Relaxed structures: K2PdF4

One point defect at a time was put into K2PdF4: F vacancy; K vacancy; Pd vacancy. The perfect cell has 28 atoms. Its lattice was held, and the atoms relaxed.

A neutral F vacancy in K2PdF4 (P4/mmm), 28-atom cell, spin-polarized, relaxed in r2SCAN:
{"group": "Imm2", "cell": {"a": 8.606, "b": 13.739, "c": 8.606}, "sites": [["F", "2a", 0, 0, 0.7606], ["F", "2b", 0, 0.5, 0.2228], ["F", "2b", 0, 0.5, 0.7659], ["F", "4c", 0.2291, 0.5, 0.9915], ["F", "4c", 0.2366, 0, 0.0149], ["F", "4d", 0, 0.2464, 0.2311], ["F", "4d", 0, 0.2484, 0.7734], ["F", "8e", 0.2287, 0.2502, 0.0012], ["K", "8e", 0.2367, 0.3708, 0.7427], ["K", "8e", 0.246, 0.121, 0.7535], ["Pd", "2a", 0, 0, 0.0111], ["Pd", "2b", 0, 0.5, 0.9942], ["Pd", "4d", 0, 0.248, 0.0027]]}

A neutral F vacancy in K2PdF4 (P4/mmm), 28-atom cell, spin-polarized, relaxed in PBEsol:
{"group": "Imm2", "cell": {"a": 8.571, "b": 13.824, "c": 8.571}, "sites": [["F", "2a", 0, 0, 0.7595], ["F", "2b", 0, 0.5, 0.2226], ["F", "2b", 0, 0.5, 0.7655], ["F", "4c", 0.2291, 0.5, 0.9912], ["F", "4c", 0.2353, 0, 0.0149], ["F", "4d", 0, 0.246, 0.2314], ["F", "4d", 0, 0.2485, 0.7737], ["F", "8e", 0.2287, 0.2496, 0.0016], ["K", "8e", 0.2371, 0.3711, 0.743], ["K", "8e", 0.2452, 0.121, 0.7531], ["Pd", "2a", 0, 0, 0.0103], ["Pd", "2b", 0, 0.5, 0.9939], ["Pd", "4d", 0, 0.2474, 0.003]]}

A neutral K vacancy in K2PdF4 (P4/mmm), 28-atom cell, spin-polarized, relaxed in r2SCAN:
{"group": "Fmmm", "cell": {"a": 12.17, "b": 12.17, "c": 13.739}, "sites": [["F", "32p", 0.132, 0.1141, 0.1251], ["F", "32p", 0.1451, 0.1159, 0.3684], ["K", "4a", 0, 0, 0], ["K", "8e", 0.25, 0.25, 0], ["K", "8f", 0.25, 0.25, 0.25], ["K", "8i", 0, 0, 0.2665], ["Pd", "16n", 0.245, 0, 0.1284]]}

A neutral K vacancy in K2PdF4 (P4/mmm), 28-atom cell, spin-polarized, relaxed in PBEsol:
{"group": "Fmmm", "cell": {"a": 12.122, "b": 12.122, "c": 13.824}, "sites": [["F", "32p", 0.1317, 0.1143, 0.1251], ["F", "32p", 0.1454, 0.1161, 0.368], ["K", "4a", 0, 0, 0], ["K", "8e", 0.25, 0.25, 0], ["K", "8f", 0.25, 0.25, 0.25], ["K", "8i", 0, 0, 0.2677], ["Pd", "16n", 0.2446, 0, 0.129]]}

A neutral Pd vacancy in K2PdF4 (P4/mmm), 28-atom cell, spin-polarized, relaxed in r2SCAN:
{"group": "I4/mmm", "cell": {"a": 8.606, "c": 13.739}, "sites": [["F", "8i", 0, 0.246, 0], ["F", "8j", 0, 0.225, 0.5], ["F", "16n", 0, 0.2258, 0.2733], ["K", "16m", 0.2315, 0.2315, 0.1197], ["Pd", "2b", 0, 0, 0.5], ["Pd", "4e", 0, 0, 0.2825]]}

A neutral Pd vacancy in K2PdF4 (P4/mmm), 28-atom cell, spin-polarized, relaxed in PBEsol (doubtful):
{"group": "I4/mmm", "cell": {"a": 8.571, "c": 13.824}, "sites": [["F", "8i", 0, 0.2507, 0], ["F", "8j", 0, 0.2247, 0.5], ["F", "16n", 0, 0.2253, 0.2792], ["K", "16m", 0.2288, 0.2288, 0.1175], ["Pd", "2b", 0, 0, 0.5], ["Pd", "4e", 0, 0, 0.2905]]}
